Trigonal NaRhTe2 from first principles

NaRhTe2 was derived from NaRhSe2 (R3m) by replacing Se by Te.

Method
Structure relaxed by r2SCAN in the program VASP. Relaxed separately: the hybrid HSE06 (VASP), PBEsol (VASP) and the machine-learned potential PET-OMat-S.

Computing times, on virtual CPUs of a shared Intel Xeon server
Method | k-points | One run
r2SCAN (VASP) | 9×9×9 | not given
PBEsol (VASP) | 9×9×9 | not given
revTPSS (VASP) | 9×9×9 | not given
Hartree-Fock (VASP) | 4×4×4 | not given
HSE06 (VASP) | 4×4×4 | not given
PET-OMat-S | n/a | under 1 s on 1 CPU
PBEsol+DMFT (w2dynamics) | 10×10×10 | 6.8 min on 8 CPUs
One run is the wall time to compute the 4-atom cell from scratch, at fixed geometry with those k-points, plus any analysis of its bands, orbitals and charges, which differs between methods. Semilocal runs correct the energies, forces and stresses of Hartree-Fock (VASP) and HSE06 (VASP) for a coarse k-mesh, and a single run's time leaves them out. DMFT's k-points and times are for primitive cells, which can have fewer atoms, and one run covers its bands and all the iterations of its loop.

Spin-orbit coupling is left out of the properties listed below, though the crystal holds Te. The HSE06 k-mesh is coarse, which can put its gap about 0.05 eV off.

Properties
Band gap (eV): r2SCAN gives 0.37, HSE06 gives 0.62, PBEsol gives 0.00
Formation energy (eV/atom): r2SCAN gives −0.672, HSE06 gives −0.768, PBEsol gives −0.548
Volume per atom (Å³): r2SCAN gives 25.66, HSE06 gives 25.51, PBEsol gives 25.19, PET-OMat-S gives 26.16
Bulk modulus (GPa): PBEsol gives 46, PET-OMat-S gives 38
Harmonic-mean electron mass (m_e): r2SCAN gives 0.221, HSE06 gives 0.216
Harmonic-mean hole mass (m_e): r2SCAN gives 0.51
Shear modulus (GPa): PBEsol gives 17, PET-OMat-S gives 12

In r2SCAN the gap is indirect; the valence edge is mainly Te p; the conduction edge is mainly Rh d. Hartree-Fock typically makes a semiconductor's gap 5.9 eV too wide. Hartree-Fock in the program VASP disagrees on the band gap, giving 5.67 eV. Dynamical mean-field theory (PBEsol+DMFT in w2dynamics; U = 4.5 eV and J = 0.67 eV on Rh d; a static U of 2 eV on Te p) describes the paramagnet at 600 K. Such results depend on U and J, and a gap is typically 0.6 eV off. The paramagnet is an insulator, whose states are 14% Rh d just below the gap and 35% just above. It has a gap of about 0.3 eV and no large unscreened d moment.

Stability
At 0 K, PBEsol finds no imaginary vibration at the zone centre.

Structure
The crystal is trigonal (R3m). Its primitive cell in POSCAR format:
NaRhTe2
1.0
-4.0404 0 0
2.0202 -3.4991 0
2.0202 1.1664 7.2588
Na Te Rh
1 2 1
Direct
0.996 0.998 0.994
0.8779 0.439 0.3169
0.4567 0.2284 0.6851
0.6681 0.8341 0.5022